Co3PdSi8 (Pmmm)

Co3PdSi8 was derived from Co3NiSi8 (Pmmm; itself made from CoSi2 by substitution) by replacing Ni by Pd.

PBEsol: plane-wave DFT (VASP), gave the structure
PET-OMat-S: machine-learned potential, relaxed for itself

Computing times, on virtual CPUs of a shared server
Method | k-points | One run
PBEsol (VASP) | 8×6×4 | 2.2 min on 4 CPUs
PET-OMat-S | n/a | under 1 s on 1 CPU
One run is the wall time to compute the 12-atom cell from scratch, at fixed geometry with those k-points, plus any analysis of its bands, orbitals and charges, which differs between methods.

The density of states is a broadened average over interpolated bands, and can be 20% or more from the value at the Fermi level itself. The properties listed below are for a state with no moment on Co.

The crystal is orthorhombic (Pmmm). Its primitive cell in extended XYZ format, in Å:
12
Lattice="3.785 0 0 0 5.53 0 0 0 7.5626" pbc="T T T"
Si 1.893 1.313 5.561
Si 1.893 4.217 5.561
Si 0 4.124 3.781
Si 0 1.406 3.781
Si 1.893 1.313 2.001
Si 1.893 4.217 2.001
Si 0 4.29 0
Si 0 1.24 0
Co 0 0 5.636
Co 1.893 2.765 3.781
Co 0 0 1.927
Pd 1.893 2.765 0

At 0 K, PET-OMat-S finds no imaginary vibration in a supercell of 48 atoms.

Property | PBEsol | PET-OMat-S
Formation energy (eV/atom) | −0.520 | −0.396
Volume per atom (Å³) | 13.19 | 13.58
Bulk modulus (GPa) | n/a | 145
Density of states within 0.4 eV of E_F (states/eV per atom) | 0.28 | n/a

It has no band gap in PBEsol, and the states at the Fermi level are mainly Co d and Si p.